Crystal record: Sr2HfBiO6 (P21/c)

The starting structure is a calculated one from the Alexandria database (agm004969320).

Structure relaxed by r2SCAN in our DFT code. Relaxed separately: PBEsol (our DFT code) and the machine-learned potential MACE-MPA-0.

Computing times, on virtual CPUs of a shared Intel Xeon server
Method | k-points | One run
r2SCAN (our DFT code) | 6×5×4 | 3.6 min on 2 CPUs
r2SCAN (VASP) | 6×5×4 | not given
PBEsol (our DFT code) | 6×5×4 | 2.2 min on 1 CPU
r2SCAN+rVV10 (our DFT code) | 6×5×4 | 74 s on 2 CPUs
HSE06 (our DFT code) | 6×5×4 | 1.8 min on 8 CPUs
HSE12+SOC (our DFT code) | 4×3×2 | 5.4 min on 8 CPUs
MACE-MPA-0 | n/a | under 1 s on 1 CPU
One run is the wall time to compute the 20-atom cell from scratch, at fixed geometry with those k-points, plus any analysis of its bands, orbitals and charges, which differs between methods.

The density of states is a broadened average over interpolated bands, and can be 20% or more from the value at the Fermi level itself. A review of the runs doubts the band gap and density of states, as a missing or small moment may come from starting with too little spin, or none. A review of the runs doubts the band gap and density of states, as the cell's symmetry or starting geometry may have kept it from a lower structure.

Property | r2SCAN | PBEsol | MACE-MPA-0
Formation energy (eV/atom) | −2.762 | −2.614 | −2.753
Volume per atom (Å³) | 14.59 | 14.43 | 14.95
Bulk modulus (GPa) | n/a | 135 | 127
Density of states within 0.4 eV of E_F (states/eV per atom) | 0.21 | 0.21 | n/a
Shear modulus (GPa) | n/a | 68 | 66

It has no band gap in r2SCAN, and the states at the Fermi level are mainly O p and Bi s. It has none in HSE06 either.

At 0 K, PBEsol finds no imaginary vibration at the zone centre, though MACE-MPA-0 finds it unstable, with imaginary vibration in a supercell of 80 atoms (down to 170i cm⁻¹).

The crystal is monoclinic (P21/c). Its primitive cell in POSCAR format:
Sr2HfBiO6
1.0
5.8603 0 -0.0003
0 5.9718 0
-5.8486 0 8.3375
O Sr Hf Bi
12 4 2 2
Direct
0.1695 0.5303 0.7596
0.8305 0.4697 0.2404
0.8305 0.0303 0.7404
0.1695 0.9697 0.2596
0.2613 0.1984 0.5458
0.7387 0.8016 0.4542
0.7387 0.6984 0.9542
0.2613 0.3016 0.0458
0.3534 0.7165 0.5495
0.6466 0.2835 0.4505
0.6466 0.2165 0.9505
0.3534 0.7835 0.0495
0.2599 0.5427 0.2496
0.7401 0.4573 0.7504
0.7401 0.0427 0.2504
0.2599 0.9573 0.7496
0.5 0.5 0
0.5 0 0.5
0 0.5 0.5
0 0 0